Relaxed structures: Ga6P5As

In Ga6P5As, every Ga atom was replaced by Al or In. Each began in the structure of Ga6P5As, and the atoms and the lattice relaxed within its symmetry.

Al6P5As (Pmm2), held on the lattice of Ga6P5As, relaxed in PBE (VASP):
{"group": "Pmm2", "cell": {"a": 3.923, "b": 11.77, "c": 5.534}, "sites": [["Al", "1a", 0, 0, 0.0143], ["Al", "1d", 0.5, 0.5, 0.4976], ["Al", "2g", 0, 0.3347, 0.9975], ["Al", "2h", 0.5, 0.1725, 0.4967], ["As", "1c", 0.5, 0, 0.7496], ["P", "1b", 0, 0.5, 0.2492], ["P", "2g", 0, 0.17, 0.2504], ["P", "2h", 0.5, 0.3358, 0.7501]]}
